Relaxed structures from a DFT study of interstitial Pd in Si2ON2 (Cmc21)

They can include metastable forms and reference structures, such as a clean host or a free molecule. Learned potentials proposed many of the starting structures, and made any amorphous part.

A periodic cell (N32O16PdSi32, charge +1, net moment 1 μB), relaxed in DD-RSH-CAM:
81
Lattice="8.8846 -5.5009 0 -8.8846 -5.5009 0 0 -5.5009 -9.712" pbc="T T T"
Si 2.864 -7.484 -9.707
Si -2.898 -7.416 -9.706
O 0.035 -15.476 -9.52
O -4.442 -12.709 -9.473
O 4.407 -12.641 -9.492
O -0.009 -9.876 -9.503
Pd -0.216 -13.187 -9.27
N 1.845 -11.758 -8.955
N 2.455 -14.462 -8.939
N -2.327 -14.37 -8.937
N -6.886 -11.727 -8.932
N -1.935 -11.663 -8.935
N 6.874 -11.663 -8.931
N 2.476 -8.98 -8.94
N -2.492 -8.909 -8.936
Si -6.037 -9.094 -7.266
Si 2.899 -9.088 -7.279
Si -2.892 -9.035 -7.267
Si 6.064 -9.045 -7.271
Si 1.577 -6.354 -7.271
Si -1.577 -6.31 -7.269
Si -1.598 -11.767 -7.223
Si 1.571 -11.823 -7.236
O -4.461 -9.321 -7.07
O 4.488 -9.323 -7.149
O -0.004 -6.605 -7.097
O -0.016 -11.987 -6.963
N -2.463 -13.051 -6.503
N 2.429 -13.107 -6.508
N -6.911 -10.359 -6.51
N 2.045 -10.352 -6.502
N -2.017 -10.288 -6.495
N 6.936 -10.304 -6.512
N 2.466 -7.608 -6.51
N -2.481 -7.549 -6.506
Si -1.573 -10.158 -4.841
Si 1.586 -10.2 -4.848
Si -6.029 -7.457 -4.845
Si 2.866 -7.455 -4.846
Si -2.879 -7.413 -4.843
Si 6.015 -7.414 -4.837
Si -1.57 -4.663 -4.842
Si 1.576 -4.705 -4.845
O 0.009 -9.913 -4.675
O -4.458 -7.177 -4.648
O 4.438 -7.174 -4.643
O 0.006 -4.428 -4.627
N -1.987 -11.653 -4.08
N 1.965 -11.702 -4.086
N -6.417 -8.954 -4.081
N -2.448 -8.899 -4.075
N 2.47 -8.949 -4.08
N 6.435 -8.903 -4.078
N 1.972 -6.202 -4.085
N -2.004 -6.148 -4.083
Si -2.871 -9.059 -2.426
Si 2.868 -9.096 -2.425
Si -7.311 -6.354 -2.427
Si -1.594 -6.298 -2.431
Si 1.566 -6.343 -2.43
Si 7.307 -6.315 -2.425
Si -2.87 -3.551 -2.423
Si 2.868 -3.602 -2.422
O -0.006 -12.087 -2.206
O -4.439 -9.35 -2.207
O 4.444 -9.325 -2.208
O -0.019 -6.59 -2.213
N 2.012 -10.373 -1.658
N -1.975 -10.314 -1.659
N -6.432 -7.615 -1.652
N -2.49 -7.553 -1.661
N 2.426 -7.614 -1.652
N 6.406 -7.559 -1.65
N -1.987 -4.81 -1.651
N 1.985 -4.864 -1.65
Si 2.849 -7.468 -0.002
Si -2.883 -7.411 -0.008
Si -7.254 -4.753 -0.004
Si 1.554 -4.697 -0.002
Si 7.316 -4.718 -0.013
Si -1.582 -4.632 -0.001

A periodic cell (N32O16PdSi32), relaxed in DD-RSH-CAM:
81
Lattice="8.8846 -5.5009 0 -8.8846 -5.5009 0 0 -5.5009 -9.712" pbc="T T T"
Si -2.868 -12.902 -9.684
Si 2.861 -12.921 -9.691
Si -7.314 -10.163 -9.69
Si -1.558 -10.164 -9.691
Si 1.596 -10.164 -9.693
Si 7.301 -10.166 -9.694
Si -2.848 -7.421 -9.691
Si 2.881 -7.401 -9.685
O -0.006 -15.401 -9.49
O 4.449 -12.704 -9.478
O -4.436 -12.592 -9.452
O 0.018 -9.9 -9.491
N -2.448 -14.393 -8.907
N 2.451 -14.408 -8.923
N -6.91 -11.655 -8.925
N -1.961 -11.656 -8.925
N 1.977 -11.664 -8.924
N 6.92 -11.664 -8.923
N -2.439 -8.908 -8.922
N 2.46 -8.89 -8.906
Si -1.563 -11.794 -7.261
Si 1.588 -11.797 -7.259
Si -2.859 -9.05 -7.265
Si -6.015 -9.049 -7.265
Si -1.577 -6.297 -7.258
Si 1.574 -6.292 -7.261
Si 2.871 -9.035 -7.241
Si 6.025 -9.035 -7.242
O 0.013 -12.048 -7.051
O -4.437 -9.314 -7.071
O -0.001 -6.547 -7.051
O 4.448 -9.248 -6.986
N 2.469 -13.057 -6.499
N -2.436 -13.05 -6.485
N -6.9 -10.303 -6.495
N -1.975 -10.304 -6.495
N 2.004 -10.309 -6.493
N 6.892 -10.309 -6.494
N -2.458 -7.557 -6.499
N 2.447 -7.548 -6.486
Si -1.554 -10.16 -4.838
Si 1.601 -10.16 -4.833
Si -6.017 -7.415 -4.838
Si -2.856 -7.416 -4.837
Si 2.87 -7.401 -4.831
Si 6.026 -7.402 -4.83
Si -1.589 -4.661 -4.833
Si 1.566 -4.658 -4.837
O 0.024 -9.915 -4.642
O -4.436 -7.189 -4.636
O 4.448 -7.134 -4.638
O -0.012 -4.414 -4.64
N -1.97 -11.648 -4.067
N 2.013 -11.645 -4.064
N -6.468 -8.887 -4.072
N -2.405 -8.888 -4.072
N 2.471 -8.896 -4.064
N 6.426 -8.897 -4.064
N -2.001 -6.145 -4.064
N 1.983 -6.147 -4.067
O -4.437 -9.335 -2.364
Si -2.85 -9.049 -2.425
Si 2.87 -9.045 -2.403
Si -7.286 -6.299 -2.408
Si -1.587 -6.3 -2.407
Si 1.567 -6.298 -2.411
Si 7.329 -6.299 -2.41
Si -2.859 -3.544 -2.403
Si 2.861 -3.549 -2.424
O 0.021 -12.073 -2.211
O 4.448 -9.298 -2.196
O -0.009 -6.572 -2.211
N -1.952 -10.299 -1.656
N 1.963 -4.797 -1.656
N 1.989 -10.307 -1.637
N -6.392 -7.556 -1.638
N -2.481 -7.557 -1.637
N 2.455 -7.554 -1.639
N 6.441 -7.555 -1.639
N -1.979 -4.807 -1.638
Pd 4.446 -4.67 -0.005

A periodic cell (N32O16PdSi32, charge -1, net moment 1 μB), relaxed in DD-RSH-CAM:
81
Lattice="8.8846 -5.5009 0 -8.8846 -5.5009 0 0 -5.5009 -9.712" pbc="T T T"
Si 3.074 -12.838 -9.667
Si 5.869 -12.839 -9.667
O 0.04 -15.401 -9.542
O -4.413 -12.674 -9.526
O 0.018 -9.898 -9.543
N -2.414 -14.411 -8.965
N 2.517 -14.403 -8.98
N -6.869 -11.654 -8.964
N -1.957 -11.655 -8.964
N 1.981 -11.663 -8.955
N 6.961 -11.664 -8.955
N -2.46 -8.903 -8.979
N 2.473 -8.91 -8.965
O 4.471 -12.83 -8.721
Si -1.549 -11.798 -7.304
Si 1.602 -11.814 -7.305
Si 2.891 -9.059 -7.308
Si 6.052 -9.06 -7.307
Si -5.962 -9.048 -7.321
Si -2.865 -9.049 -7.321
Si -1.544 -6.313 -7.306
Si 1.607 -6.297 -7.304
O 0.023 -12.066 -7.079
O 4.471 -9.306 -7.113
O 0.035 -6.565 -7.079
O -4.414 -9.404 -7.004
N -2.428 -13.066 -6.539
N 2.47 -13.076 -6.528
N -6.878 -10.306 -6.544
N -1.949 -10.307 -6.543
N 2.019 -10.319 -6.533
N 6.924 -10.32 -6.533
N -2.412 -7.576 -6.529
N 2.486 -7.565 -6.538
Si -1.54 -10.176 -4.885
Si 1.617 -10.175 -4.875
Si -5.992 -7.43 -4.883
Si -2.835 -7.43 -4.884
Si 2.892 -7.423 -4.876
Si 6.051 -7.423 -4.876
Si -1.559 -4.674 -4.875
Si 1.598 -4.675 -4.885
O 0.039 -9.921 -4.675
O -4.413 -7.186 -4.673
O 4.472 -7.156 -4.685
O 0.02 -4.42 -4.675
N -1.951 -11.665 -4.109
N 2.034 -11.662 -4.107
N -6.414 -8.913 -4.109
N -2.412 -8.914 -4.108
N 2.492 -8.914 -4.111
N 6.451 -8.915 -4.11
N -1.976 -6.162 -4.108
N 2.009 -6.164 -4.109
Si -2.815 -9.053 -2.453
Si 2.873 -3.551 -2.453
Si 2.886 -9.044 -2.436
Si -7.257 -6.3 -2.447
Si -1.569 -6.3 -2.447
Si 1.586 -6.328 -2.441
Si 7.357 -6.328 -2.441
Si -2.828 -3.544 -2.436
O 0.055 -12.061 -2.266
O -4.413 -9.303 -2.286
O 4.472 -9.302 -2.257
O 0.004 -6.561 -2.267
N -1.922 -10.309 -1.694
N 2.033 -10.325 -1.678
N -6.387 -7.565 -1.677
N -2.438 -7.565 -1.678
N 2.402 -7.606 -1.658
N 6.541 -7.606 -1.658
N -1.975 -4.825 -1.677
N 1.98 -4.808 -1.694
Pd 4.471 -6.13 -1.411
Si -2.831 -7.419 -0.012
Si 1.595 -4.685 -0.015
Si 7.348 -4.685 -0.014
Si -7.261 -4.642 -0.018
Si -1.566 -4.642 -0.017
Si 2.89 -1.918 -0.012

A periodic cell (N32O16PdSi32, charge -2), relaxed in DD-RSH-CAM:
81
Lattice="8.8846 -5.5009 0 -8.8846 -5.5009 0 0 -5.5009 -9.712" pbc="T T T"
Si 3.184 -12.796 -9.656
Si 5.759 -12.797 -9.654
O 0.047 -15.417 -9.566
O 0.011 -9.914 -9.568
O -4.413 -12.696 -9.538
N -2.399 -14.414 -8.967
N 2.553 -14.404 -8.992
N -6.863 -11.656 -8.972
N -1.961 -11.656 -8.971
N -2.496 -8.905 -8.993
N 2.458 -8.912 -8.966
N 1.98 -11.673 -8.947
N 6.963 -11.674 -8.945
O 4.471 -12.895 -8.497
Si -1.555 -11.788 -7.31
Si 1.601 -11.82 -7.311
Si 2.887 -9.064 -7.313
Si 6.055 -9.064 -7.314
Si -5.929 -9.033 -7.339
Si -2.898 -9.034 -7.34
Si -1.543 -6.32 -7.31
Si 1.613 -6.286 -7.311
O 0.017 -12.054 -7.074
O 4.471 -9.302 -7.127
O 0.041 -6.552 -7.074
O -4.413 -9.463 -6.937
N -6.875 -10.298 -6.554
N -1.952 -10.299 -6.554
N -2.428 -13.068 -6.548
N 2.454 -13.083 -6.523
N 2.021 -10.323 -6.534
N 6.92 -10.323 -6.535
N -2.396 -7.585 -6.522
N 2.485 -7.566 -6.549
Si -1.539 -10.184 -4.899
Si 1.627 -10.175 -4.878
Si -5.995 -7.441 -4.89
Si -2.83 -7.441 -4.889
Si 2.892 -7.425 -4.884
Si 6.052 -7.425 -4.883
Si -1.568 -4.676 -4.879
Si 1.597 -4.681 -4.898
O 0.043 -9.934 -4.689
O -4.413 -7.216 -4.686
O 4.472 -7.158 -4.701
O 0.015 -4.433 -4.69
N -1.947 -11.671 -4.118
N 2.053 -11.662 -4.114
N -6.429 -8.917 -4.108
N -2.397 -8.918 -4.109
N 2.498 -8.917 -4.12
N 6.446 -8.918 -4.121
N -1.993 -6.161 -4.113
N 2.007 -6.169 -4.119
Si -2.806 -9.061 -2.459
Si -7.241 -6.294 -2.454
Si -1.585 -6.295 -2.453
Si 2.864 -3.561 -2.458
Si 2.877 -9.022 -2.43
Si 1.585 -6.351 -2.443
Si 7.358 -6.351 -2.441
Si -2.82 -3.521 -2.431
O 0.07 -12.019 -2.299
O -4.414 -9.297 -2.308
O 4.471 -9.247 -2.272
O -0.012 -6.518 -2.299
N -1.933 -10.323 -1.697
N 2.07 -10.341 -1.677
N -6.393 -7.575 -1.682
N -2.434 -7.576 -1.681
N 2.327 -7.636 -1.661
N 6.615 -7.637 -1.661
N -2.014 -4.84 -1.678
N 1.99 -4.822 -1.696
Pd 4.472 -5.906 -1.201
Si -2.825 -7.426 -0.015
Si 1.595 -4.705 -0.014
Si 7.348 -4.707 -0.015
Si -7.241 -4.626 -0.024
Si -1.585 -4.627 -0.025
Si 2.884 -1.925 -0.017

A periodic cell (N32O16PdSi32, charge -3, net moment 1 μB), relaxed in DD-RSH-CAM:
81
Lattice="8.8846 -5.5009 0 -8.8846 -5.5009 0 0 -5.5009 -9.712" pbc="T T T"
Si 5.641 -12.85 -9.674
Si 3.302 -12.846 -9.678
O 0.027 -15.446 -9.56
O -4.413 -12.705 -9.555
O 0.031 -9.943 -9.559
N -2.389 -14.418 -8.962
N 2.539 -14.417 -8.98
N -6.865 -11.662 -8.97
N -1.959 -11.664 -8.97
N 1.995 -11.713 -8.96
N 6.949 -11.716 -8.957
N -2.482 -8.921 -8.979
N 2.448 -8.913 -8.962
O 4.471 -12.897 -8.329
Si -1.556 -11.784 -7.308
Si 1.608 -11.831 -7.331
Si 2.885 -9.067 -7.315
Si 6.056 -9.068 -7.316
Si -5.907 -9.013 -7.348
Si -2.918 -9.017 -7.347
Si -1.55 -6.333 -7.328
Si 1.614 -6.28 -7.309
O 0.018 -12.047 -7.077
O 4.471 -9.288 -7.118
O 0.04 -6.545 -7.076
O -4.413 -9.496 -6.903
N -6.867 -10.295 -6.557
N -1.96 -10.298 -6.556
N -2.422 -13.072 -6.548
N 2.436 -13.088 -6.511
N 2.025 -10.33 -6.539
N 6.915 -10.333 -6.539
N -2.377 -7.592 -6.508
N 2.481 -7.568 -6.55
Si -1.547 -10.183 -4.908
Si 1.62 -10.179 -4.886
Si -6 -7.433 -4.89
Si -2.825 -7.434 -4.887
Si 2.887 -7.429 -4.885
Si 6.056 -7.43 -4.884
Si -1.562 -4.68 -4.887
Si 1.606 -4.678 -4.909
O 0.037 -9.946 -4.701
O -4.413 -7.208 -4.697
O 4.472 -7.184 -4.707
O 0.021 -4.444 -4.703
N -1.961 -11.663 -4.122
N 2.045 -11.658 -4.105
N -6.445 -8.904 -4.112
N -2.382 -8.908 -4.112
N 2.468 -8.912 -4.126
N 6.474 -8.914 -4.126
N -1.985 -6.158 -4.104
N 2.021 -6.16 -4.125
Si -2.801 -9.044 -2.465
Si 2.857 -3.543 -2.464
O 4.47 -9.369 -2.406
O -4.415 -9.195 -2.38
Si 2.893 -9.031 -2.438
Si -7.268 -6.284 -2.447
Si -1.558 -6.288 -2.446
Si 1.622 -6.343 -2.443
Si 7.321 -6.346 -2.44
Si -2.836 -3.531 -2.438
O 0.041 -12.031 -2.302
O 0.018 -6.53 -2.301
N -1.929 -10.305 -1.708
N 2.039 -10.325 -1.675
N -6.417 -7.565 -1.677
N -2.409 -7.568 -1.675
N 2.415 -7.611 -1.69
N 6.529 -7.614 -1.689
N -1.984 -4.827 -1.675
N 1.983 -4.803 -1.708
Pd 4.479 -5.652 -0.997
Si -2.819 -7.434 -0.013
Si 1.624 -4.739 -0.011
Si 7.318 -4.743 -0.012
Si -7.256 -4.626 -0.011
Si -1.571 -4.628 -0.011
Si 2.877 -1.931 -0.015

A periodic cell (N32O16PdSi32, charge -4), relaxed in DD-RSH-CAM:
81
Lattice="8.8846 -5.5009 0 -8.8846 -5.5009 0 0 -5.5009 -9.712" pbc="T T T"
Si 2.895 -13.002 -9.709
Si -2.909 -12.935 -9.691
Si -1.59 -10.17 -9.678
Si 2.811 -7.499 -9.693
Si 1.577 -10.309 -9.603
Si -7.435 -10.17 -9.623
Si 7.528 -10.12 -9.599
O -4.492 -12.67 -9.543
O 4.452 -12.595 -9.547
O -0.009 -9.958 -9.487
N -2.512 -14.409 -8.958
N 1.836 -11.88 -8.974
N 6.964 -11.695 -9.004
N -6.195 -9.042 -8.996
N 1.907 -6.26 -8.954
N -2.05 -11.645 -8.91
N 2.474 -9.007 -8.919
N -2.469 -8.899 -8.94
Pd 0.053 -15.039 -7.726
Si 1.011 -12.772 -7.595
Si -1.307 -6.119 -7.388
Si -5.981 -9.112 -7.276
Si 6.035 -9.028 -7.281
Si -2.838 -8.939 -7.253
Si 1.525 -6.33 -7.28
Si -1.65 -11.726 -7.235
Si 2.864 -9.096 -7.216
O 4.475 -9.258 -7.1
O -0.078 -11.739 -6.953
O -4.399 -9.258 -7.029
O 0.052 -6.906 -6.854
N 2.411 -13.153 -6.518
N -2.481 -13.021 -6.487
N -2.057 -10.247 -6.469
N -2.418 -7.452 -6.542
N 2.549 -7.53 -6.52
N -6.766 -10.411 -6.446
N 2.083 -10.275 -6.442
N 6.826 -10.297 -6.434
Si 1.602 -10.206 -4.905
Si -6.059 -7.427 -4.898
Si -2.867 -7.39 -4.899
Si -1.567 -10.133 -4.83
Si 2.872 -7.478 -4.848
Si 6.033 -7.407 -4.823
Si -1.574 -4.68 -4.828
Si 1.626 -4.727 -4.828
O -4.461 -7.194 -4.685
O 0.005 -9.923 -4.615
O 4.457 -7.221 -4.581
O 0.026 -4.509 -4.645
N 1.975 -11.7 -4.069
N -2.005 -11.628 -4.068
N -6.45 -8.935 -4.06
N -2.45 -8.869 -4.066
N 6.513 -8.88 -4.054
N 2.442 -8.938 -4.038
N 2.023 -6.204 -4.038
N -2.023 -6.145 -4.045
Si -2.878 -9.068 -2.398
Si 2.889 -9.142 -2.407
Si 1.602 -6.376 -2.385
Si -7.291 -6.311 -2.403
Si -1.58 -6.324 -2.404
Si 7.292 -6.248 -2.39
Si 2.818 -3.597 -2.398
Si -2.819 -3.548 -2.413
O -0.01 -12.042 -2.253
O 4.499 -9.32 -2.269
O -4.475 -9.276 -2.247
O 0.001 -6.596 -2.238
N 2.487 -7.642 -1.656
N 6.454 -7.573 -1.659
N 2.17 -10.437 -1.599
N -2.112 -10.342 -1.609
N -6.512 -7.645 -1.632
N -2.476 -7.557 -1.637
N 2 -4.894 -1.597
N -1.958 -4.821 -1.638
O 0.046 -9.768 -0.692
Si -2.857 -1.894 -0.005

A periodic cell (N32O16PdSi32, charge +2, net moment 2 μB), relaxed in DD-RSH-CAM:
81
Lattice="8.8846 -5.5009 0 -8.8846 -5.5009 0 0 -5.5009 -9.712" pbc="T T T"
O -4.452 -12.683 -9.5
O 4.424 -12.687 -9.497
O -0.012 -9.923 -9.518
O -0.015 -15.381 -9.338
N -6.916 -11.69 -8.962
N -1.998 -11.67 -8.96
N 1.971 -11.673 -8.96
N 6.887 -11.686 -8.961
N -2.473 -8.929 -8.953
N 2.45 -8.931 -8.952
N -2.46 -14.419 -8.947
N 2.432 -14.421 -8.947
Si -1.603 -11.804 -7.308
Si 1.574 -11.805 -7.309
Si -5.987 -9.06 -7.312
Si -2.872 -9.085 -7.298
Si 2.845 -9.087 -7.296
Si 5.96 -9.057 -7.312
Si -1.587 -6.384 -7.319
Si 1.557 -6.384 -7.32
Pd -0.012 -14.66 -7.146
O -0.015 -12.169 -7.121
O -4.451 -9.384 -7.067
O 4.424 -9.384 -7.063
O -0.015 -6.636 -7.096
N -7.041 -10.29 -6.58
N 7.013 -10.287 -6.581
N -2.441 -13.102 -6.525
N 2.411 -13.105 -6.526
N -1.978 -10.331 -6.524
N 1.951 -10.334 -6.524
N -2.5 -7.579 -6.528
N 2.47 -7.58 -6.53
Si -1.584 -10.192 -4.854
Si 1.557 -10.194 -4.854
Si -2.884 -7.45 -4.857
Si 2.856 -7.454 -4.859
Si -6.033 -7.435 -4.854
Si 6.005 -7.433 -4.852
Si -1.607 -4.687 -4.83
Si 1.581 -4.689 -4.829
O -0.013 -4.337 -4.754
O -0.013 -9.929 -4.654
O -4.458 -7.169 -4.681
O 4.43 -7.17 -4.681
N -1.99 -11.686 -4.093
N 1.961 -11.689 -4.095
N -6.414 -8.941 -4.102
N -2.471 -8.934 -4.098
N 2.445 -8.936 -4.097
N 6.389 -8.94 -4.101
N -1.987 -6.18 -4.112
N 1.959 -6.183 -4.113
Si -2.866 -9.076 -2.434
Si 2.838 -9.08 -2.433
Si -7.33 -6.34 -2.432
Si -1.59 -6.324 -2.433
Si 1.562 -6.325 -2.435
Si 7.3 -6.339 -2.431
Si -2.904 -3.581 -2.429
Si 2.876 -3.583 -2.429
O -0.014 -6.577 -2.251
O -0.015 -12.112 -2.213
O -4.437 -9.352 -2.223
O 4.409 -9.355 -2.224
N -1.956 -10.328 -1.666
N 1.927 -10.331 -1.665
N -6.423 -7.588 -1.677
N -2.47 -7.582 -1.672
N 2.442 -7.584 -1.673
N 6.392 -7.586 -1.676
N -1.999 -4.831 -1.678
N 1.973 -4.834 -1.678
Si -2.88 -7.42 -0.02
Si 2.853 -7.423 -0.021
Si -7.306 -4.697 -0.008
Si -1.585 -4.677 -0.021
Si 1.56 -4.679 -0.02
Si 7.277 -4.696 -0.009
Si -2.891 -1.947 -0.018
Si 2.864 -1.949 -0.02

A periodic cell (N32O16PdSi32, charge +2, net moment 2 μB), relaxed in HSE06:
81
Lattice="8.8846 -5.5009 0 -8.8846 -5.5009 0 0 -5.5009 -9.712" pbc="T T T"
O -4.455 -12.607 -9.463
O 4.427 -12.61 -9.461
O -0.013 -9.849 -9.482
O -0.013 -15.327 -9.336
N -2.507 -14.426 -8.969
N 2.479 -14.429 -8.97
N -6.953 -11.698 -8.977
N -1.965 -11.677 -8.975
N 1.937 -11.679 -8.974
N 6.922 -11.697 -8.978
N -2.512 -8.937 -8.964
N 2.487 -8.939 -8.967
Si -1.604 -11.81 -7.31
Si 1.577 -11.812 -7.31
Si -5.982 -9.066 -7.319
Si -2.882 -9.094 -7.298
Si 2.854 -9.095 -7.299
Si 5.954 -9.065 -7.318
Si -1.578 -6.395 -7.324
Si 1.55 -6.398 -7.323
Pd -0.013 -14.654 -7.151
O -0.014 -12.211 -7.087
O -0.015 -6.717 -7.058
O -4.455 -9.459 -7.027
O 4.427 -9.459 -7.025
N -7.05 -10.296 -6.583
N 7.023 -10.293 -6.582
N -2.488 -13.091 -6.54
N 2.459 -13.093 -6.539
N -1.942 -10.32 -6.536
N 1.915 -10.322 -6.537
N -2.537 -7.569 -6.545
N 2.509 -7.572 -6.544
Si -1.578 -10.179 -4.856
Si 1.55 -10.181 -4.856
Si -6.024 -7.421 -4.856
Si -2.889 -7.44 -4.864
Si 2.861 -7.441 -4.862
Si 5.996 -7.419 -4.857
Si -1.607 -4.68 -4.825
Si 1.58 -4.682 -4.827
O -0.014 -4.276 -4.714
O -0.014 -9.852 -4.613
O -4.455 -7.092 -4.641
O 4.427 -7.092 -4.641
N -1.953 -11.693 -4.11
N 1.923 -11.695 -4.109
N -6.376 -8.947 -4.117
N -2.508 -8.938 -4.111
N 2.481 -8.941 -4.113
N 6.349 -8.944 -4.116
N -1.95 -6.191 -4.123
N 1.921 -6.193 -4.122
Si -2.872 -9.089 -2.438
Si 2.845 -9.09 -2.44
Si -7.337 -6.352 -2.437
Si -1.584 -6.335 -2.434
Si 1.557 -6.337 -2.433
Si 7.307 -6.349 -2.438
Si -2.911 -3.592 -2.432
Si 2.884 -3.592 -2.433
O -0.015 -12.192 -2.18
O -4.436 -9.429 -2.184
O 4.409 -9.431 -2.185
O -0.014 -6.654 -2.209
N -1.917 -10.321 -1.682
N 1.89 -10.322 -1.685
N -6.386 -7.579 -1.692
N -2.508 -7.577 -1.689
N 2.481 -7.579 -1.688
N 6.356 -7.577 -1.693
N -1.963 -4.823 -1.692
N 1.937 -4.825 -1.694
Si -2.89 -7.407 -0.027
Si 2.862 -7.41 -0.027
Si -7.3 -4.69 -0.016
Si -1.581 -4.667 -0.023
Si 1.555 -4.669 -0.024
Si 7.272 -4.688 -0.013
Si -2.897 -1.94 -0.024
Si 2.868 -1.94 -0.024

A periodic cell (N32O16PdSi32), relaxed in HSE06:
81
Lattice="8.8846 -5.5009 0 -8.8846 -5.5009 0 0 -5.5009 -9.712" pbc="T T T"
Si -2.847 -12.908 -9.698
Si 2.859 -12.911 -9.701
Si -7.293 -10.162 -9.694
Si 7.306 -10.162 -9.695
Si -1.551 -10.141 -9.688
Si 1.562 -10.142 -9.685
Si -2.879 -7.405 -9.697
Si 2.892 -7.405 -9.698
O -4.422 -12.583 -9.457
O 4.433 -12.584 -9.456
O 0.007 -15.379 -9.435
O 0.006 -9.76 -9.406
N -2.504 -14.425 -8.937
N 2.516 -14.425 -8.935
N -6.915 -11.667 -8.938
N 6.927 -11.666 -8.938
N -1.953 -11.644 -8.912
N 1.965 -11.648 -8.915
N -2.503 -8.913 -8.941
N 2.516 -8.912 -8.941
Si -6.012 -9.058 -7.26
Si -2.874 -9.053 -7.266
Si 2.885 -9.056 -7.266
Si 6.023 -9.057 -7.263
Si -1.568 -6.308 -7.27
Si 1.578 -6.309 -7.27
Si -1.565 -11.795 -7.237
Si 1.577 -11.794 -7.239
O -4.443 -9.371 -7.011
O 4.454 -9.37 -7.011
O 0.005 -6.633 -7.035
O 0.006 -12.061 -6.927
N -2.471 -13.056 -6.506
N 2.482 -13.055 -6.507
N -6.935 -10.301 -6.514
N -1.961 -10.289 -6.499
N 1.973 -10.292 -6.495
N 6.945 -10.299 -6.515
N -2.493 -7.546 -6.513
N 2.503 -7.548 -6.514
Si -1.566 -10.143 -4.834
Si 1.578 -10.142 -4.83
Si -6.028 -7.403 -4.837
Si -2.885 -7.401 -4.844
Si 2.898 -7.401 -4.846
Si 6.041 -7.4 -4.836
Si -1.569 -4.655 -4.843
Si 1.582 -4.656 -4.842
O 0.006 -9.813 -4.6
O -4.457 -7.094 -4.605
O 4.47 -7.093 -4.606
O 0.006 -4.368 -4.599
N -1.936 -11.653 -4.074
N 1.949 -11.655 -4.076
N -6.411 -8.901 -4.075
N -2.495 -8.905 -4.083
N 2.508 -8.904 -4.082
N 6.424 -8.9 -4.077
N -1.997 -6.143 -4.091
N 2.01 -6.144 -4.091
Si -2.886 -9.057 -2.418
Si 2.898 -9.059 -2.417
O 0.005 -6.679 -2.367
Si -7.307 -6.301 -2.404
Si -1.579 -6.312 -2.434
Si 1.589 -6.311 -2.434
Si 7.318 -6.301 -2.402
Si -2.845 -3.563 -2.41
Si 2.856 -3.564 -2.408
O 0.006 -12.115 -2.155
O -4.456 -9.396 -2.175
O 4.468 -9.398 -2.176
N -1.956 -10.292 -1.653
N 1.966 -10.294 -1.653
N -6.389 -7.553 -1.655
N 6.399 -7.552 -1.654
N -2.523 -7.539 -1.675
N 2.533 -7.539 -1.677
N -1.908 -4.804 -1.652
N 1.92 -4.804 -1.649
Pd 0.003 -7.374 -0.001

A periodic cell (N32O16PdSi32), relaxed in DD-RSH-CAM:
81
Lattice="8.8846 -5.5009 0 -8.8846 -5.5009 0 0 -5.5009 -9.712" pbc="T T T"
Si -2.847 -12.915 -9.693
Si 2.859 -12.916 -9.694
Si -7.29 -10.171 -9.691
Si -1.561 -10.151 -9.685
Si 1.574 -10.152 -9.684
Si 7.303 -10.171 -9.691
Si -2.872 -7.413 -9.69
Si 2.884 -7.414 -9.691
O 0.007 -15.455 -9.478
O -4.425 -12.65 -9.491
O 4.437 -12.651 -9.49
O 0.006 -9.842 -9.453
N -2.465 -14.415 -8.924
N 2.478 -14.415 -8.923
N -6.881 -11.658 -8.923
N 6.893 -11.657 -8.923
N -1.983 -11.64 -8.906
N 1.994 -11.642 -8.907
N -2.468 -8.905 -8.924
N 2.481 -8.905 -8.925
Si -6.019 -9.047 -7.258
Si -2.869 -9.042 -7.261
Si 2.88 -9.043 -7.261
Si 6.03 -9.047 -7.259
Si -1.573 -6.299 -7.265
Si 1.584 -6.3 -7.265
Si -1.571 -11.786 -7.241
Si 1.582 -11.786 -7.242
O -4.444 -9.298 -7.051
O 4.455 -9.297 -7.051
O 0.005 -6.563 -7.071
O 0.006 -11.998 -6.986
N -2.438 -13.059 -6.493
N 2.449 -13.059 -6.494
N -6.9 -10.308 -6.499
N -1.995 -10.298 -6.486
N 2.006 -10.3 -6.485
N 6.911 -10.307 -6.499
N -2.458 -7.553 -6.495
N 2.468 -7.554 -6.495
Si -1.572 -10.152 -4.831
Si 1.584 -10.152 -4.83
Si -6.031 -7.411 -4.833
Si -2.877 -7.409 -4.837
Si 2.888 -7.409 -4.838
Si 6.043 -7.41 -4.833
Si -1.574 -4.664 -4.838
Si 1.586 -4.665 -4.838
O 0.006 -9.884 -4.638
O -4.454 -7.165 -4.64
O 4.466 -7.165 -4.641
O 0.006 -4.438 -4.636
N -1.971 -11.646 -4.064
N 1.983 -11.647 -4.064
N -6.443 -8.895 -4.064
N -2.46 -8.898 -4.067
N 2.472 -8.897 -4.067
N 6.455 -8.895 -4.064
N -2.026 -6.136 -4.072
N 2.038 -6.138 -4.072
Si -2.875 -9.048 -2.411
Si 2.886 -9.05 -2.41
O 0.006 -6.585 -2.364
Si -7.302 -6.295 -2.404
Si -1.581 -6.299 -2.424
Si 1.593 -6.299 -2.425
Si 7.313 -6.295 -2.403
Si -2.844 -3.549 -2.407
Si 2.856 -3.55 -2.407
O 0.005 -12.048 -2.196
O -4.451 -9.322 -2.211
O 4.463 -9.323 -2.211
N -2.48 -7.548 -1.655
N 2.49 -7.548 -1.656
N -1.987 -10.304 -1.639
N 1.998 -10.306 -1.639
N -6.421 -7.557 -1.638
N 6.431 -7.557 -1.637
N -1.95 -4.806 -1.638
N 1.962 -4.806 -1.637
Pd 0.003 -7.42 -0.005
